Li4Pt2AgAl (R-3m)

This crystal was built from Li4Au2AgAl (R-3m; itself made from Li2AuZn by substitution) by replacing Au by Pt.

VASP relaxed the cell in PBEsol, with PBE PAW potentials (Li_sv, Al, Ag, Pt), a 520 eV cutoff, Gaussian smearing of 0.1 eV. A copy was also relaxed with the machine-learned potential MACE-MPA-0.

Computing times, on virtual CPUs of a shared server
Method | k-points | One run
PBEsol (VASP) | 10×10×10 | 1.9 min on 1 CPU
r2SCAN (VASP) | 10×10×10 | 5.4 min on 1 CPU
MACE-MPA-0 | n/a | under 1 s on 1 CPU
One run is the wall time to compute the 8-atom cell from scratch, at fixed geometry with those k-points, plus any analysis of its bands, orbitals and charges, which differs between methods.

A machine-learned potential finds that this structure, once disturbed, distorts and gains at least 64 meV per atom. The density of states is a broadened average over interpolated bands, and can be 20% or more from the value at the Fermi level itself.

The crystal is trigonal (R-3m). Its primitive cell in JSON:
{"lattice_angstrom": [[-4.1936, 0.0, 0.0], [2.0968, -3.6318, 0.0], [2.0968, 1.2106, 6.8944]], "species": ["Li", "Li", "Li", "Li", "Al", "Ag", "Pt", "Pt"], "fractional": [[0.7573, 0.3786, 0.1359], [0.2566, 0.1283, 0.385], [0.7434, 0.8717, 0.615], [0.2427, 0.6214, 0.8641], [0.0, 0.0, 0.0], [0.0, 0.5, 0.5], [0.4848, 0.7424, 0.2272], [0.5152, 0.2576, 0.7728]]}

Property | Method and value
Formation energy (eV/atom) | PBEsol gives −0.421, MACE-MPA-0 gives −0.465
Volume per atom (Å³) | PBEsol gives 13.13, MACE-MPA-0 gives 13.84
Density of states at E_F (states/eV per atom) | PBEsol gives 0.27

It has no band gap in PBEsol.

At 0 K, MACE-MPA-0 finds almost no stiffness against one strain.